Computed properties of NaAgBaCoV2O8 (P3m1)

This crystal was modelled from Na2BaFeV2O8 (P-3m1) by replacing 50% of the Na by Ag in an ordered pattern, then replacing Fe by Co.

How was it computed?
VASP relaxed the cell in r2SCAN, with PBE PAW potentials (O, Na_pv, V_sv, Co, Ag, Ba_sv_GW), a 520 eV cutoff, Gaussian smearing of 0.1 eV. A copy was also relaxed with PBEsol (VASP) and the machine-learned potential PET-OMat-S.

Computing times, on virtual CPUs of a shared Intel Xeon server
Method | k-points | One run
r2SCAN (VASP) | 6×6×4 | not given
r2SCAN (GPAW) | 6×6×4 | 6.6 min on 8 CPUs
PBEsol (VASP) | 6×6×4 | not given
revTPSS (VASP) | 6×6×4 | not given
rMS-RPBEl (VASP) | 6×6×4 | not given
HSE06 (VASP) | 4×4×3 | not given
PET-OMat-S | n/a | under 1 s on 1 CPU
PBEsol+DMFT (w2dynamics) | 8×8×6 | not given
One run is the wall time to compute the 14-atom cell from scratch, at fixed geometry with those k-points, plus any analysis of its bands, orbitals and charges, which differs between methods. DMFT's k-points and times are for primitive cells, which can have fewer atoms, and one run covers its bands and all the iterations of its loop.

A machine-learned potential finds that this structure, once disturbed, distorts and gains at least 17 meV per atom. The spins were started parallel, and another order may lie lower.

Where are the atoms?
Trigonal, P3m1 (No. 156), with a = 5.587 Å, c = 6.944 Å
O 1b (1/3, 2/3, 0.009), 1c (2/3, 1/3, 0.989), 3d (0.1667, 0.3334, 0.677), 3d (0.3354, 0.1677, 0.325)
Ag 1b (1/3, 2/3, 0.339)
Na 1c (2/3, 1/3, 0.659)
V 1b (1/3, 2/3, 0.764), 1c (2/3, 1/3, 0.233)
Co 1a (0, 0, 0.500)
Ba 1a (0, 0, 0.001)

What does the calculation predict?
Property | r2SCAN | PBEsol | PET-OMat-S
Formation energy (eV/atom) | −2.286 | −2.063 | n/a
Spin moment per atom (μB) | 0.21 | 0.21 | n/a
Volume per atom (Å³) | 13.41 | 13.10 | 14.22
Bulk modulus (GPa) | n/a | n/a | 75

It has no band gap in r2SCAN, and the states at the Fermi level are mainly Co d. Dynamical mean-field theory (PBEsol+DMFT in w2dynamics; U = 8.1 eV and J = 0.88 eV on Co d; a static U of 8 eV on O p) describes the paramagnet at 600 K. Such results depend on U and J, and a gap is typically 0.6 eV off. The paramagnet is an insulator, whose states are 29% Co d just below the gap and 4% just above. It has a gap of about 2.1 eV and unscreened d moments of up to 2.8 μB.

What is known of its stability?
At 0 K, PET-OMat-S finds it unstable, with imaginary vibration at the zone centre (down to 109i cm⁻¹).